Crystal record: Co2Zn3O5 (P-1)

The starting structure is that of Mg3Fe2O5 (Cm), with Fe replaced by Co, and Mg replaced by Zn.

Method
VASP relaxed the atoms and the lattice in PBE+U, with PBE PAW potentials (O, Co, Zn), a 520 eV cutoff, Gaussian smearing of 0.05 eV, U = 3.32 eV on Co d and 5×5×3 k-points along the computed cell's own vectors. r2SCAN was run once at that geometry, with no U, from the same starting spins. The spins are collinear and spin–orbit coupling is left out, so no moment has an orbital part. An atom's moment is the part within a sphere round it, so the atoms' moments needn't add up to the cell's. In a test, such moments on V to Ni lay typically 0.2 to 0.4 μB from measured ordered moments. In a test, a search of spin orders like the one below ended with antiparallel spins for three in four known antiferromagnets, and with parallel ones for seven in eight ferromagnets.

Computing times, on virtual CPUs of a shared Intel Xeon server
Method | k-points | Work | Runs | Total CPU time
PBE+U (VASP) | 5×5×3 | 1 cell of 20 atoms, relaxed | 10 | 5.6 h
r2SCAN (VASP) | 5×5×3 | 1 cell of 20 atoms, fixed geometry | 1 | 72 min
A total includes any relaxation, mostly from another method's geometry, and further runs for band edges, spin states, other properties or references, whose cells and meshes can differ.

The relaxed crystal lies within 0.1 Å of the higher symmetry C2/m. In a test of crystals so near a higher symmetry, about one in twenty had stopped over 1 meV per atom short of its minimum. The PBE+U formation energy is against the pure elements, each relaxed by the same method but with no U on Co. It includes the fitted corrections of Wang et al. (2021) that the Materials Project uses: −0.687 eV for each O and −1.638 eV for each Co. In a test on known compounds, such values lay typically 0.05 eV per atom from measured enthalpies, and over 0.18 in one case of ten. It doesn't show whether the crystal is stable against other compounds.

Structure
The crystal is triclinic (P-1). Its 20-atom cell in POSCAR format:
Co2Zn3O5
1.0
-4.8269 2.1459 0.0346
-0.0513 2.1553 -4.8128
-4.8584 -6.5083 0.0201
O Co Zn
10 4 6
Direct
0.7461 0.8005 0.8494
0.2474 0.9975 0.7488
0.2497 0.6005 0.9495
0.7479 0.2005 0.6495
0.2484 0.4035 0.5502
0.2461 0.8005 0.3494
0.7474 0.9975 0.2488
0.7497 0.6005 0.4495
0.2479 0.2005 0.1495
0.7484 0.4035 0.0502
0.9969 0.8013 0.5995
0.4989 0.5998 0.6994
0.4969 0.8013 0.0995
0.9989 0.5998 0.1994
0.4973 0.9991 0.4983
0.4979 0.2005 0.8995
0.9985 0.4019 0.8006
0.9973 0.9991 0.9983
0.9979 0.2005 0.3995
0.4985 0.4019 0.3006

Spin moments in μB, in the same order of atoms:
PBE+U: −0.03 0.00 −0.03 0.00 0.00 0.03 0.00 0.03 0.00 0.00 2.69 −2.69 −2.69 2.69 0.01 0.01 −0.01 −0.01 −0.01 0.01
r2SCAN: −0.03 −0.01 −0.03 0.00 0.01 0.03 0.01 0.03 0.00 −0.01 2.64 −2.64 −2.64 2.64 0.01 0.01 −0.01 −0.01 −0.01 0.01

Results
Property | Method and value
Net spin moment of the 20-atom cell | PBE+U gives 0.00 μB, r2SCAN gives 0.00 μB
Formation energy | PBE+U gives −1.474 eV/atom
Volume | PBE+U gives 10.08 Å³ per atom

In PBE+U the state given has antiparallel spins that cancel, and a gap at the computed k-points. Its spins started with sizes of 4 μB on Co. The cell was doubled to hold this order. The crystal was first relaxed from a start with parallel spins, and two other patterns of signs were then tried at that geometry. The lower lay 114 meV per atom of Co below the first state, so it was relaxed in its turn and is the one given. The first had parallel spins, with a net moment of 12.00 μB for this cell. An order that wasn't tried may lie lower. The relaxation kept the symmetry of the atoms and their starting spins. Any distortions of under 0.02 Å were then averaged out. The crystal started in the space group Cm and ended in P-1. That change may belong to this one state at 0 K, and need not be seen in a sample.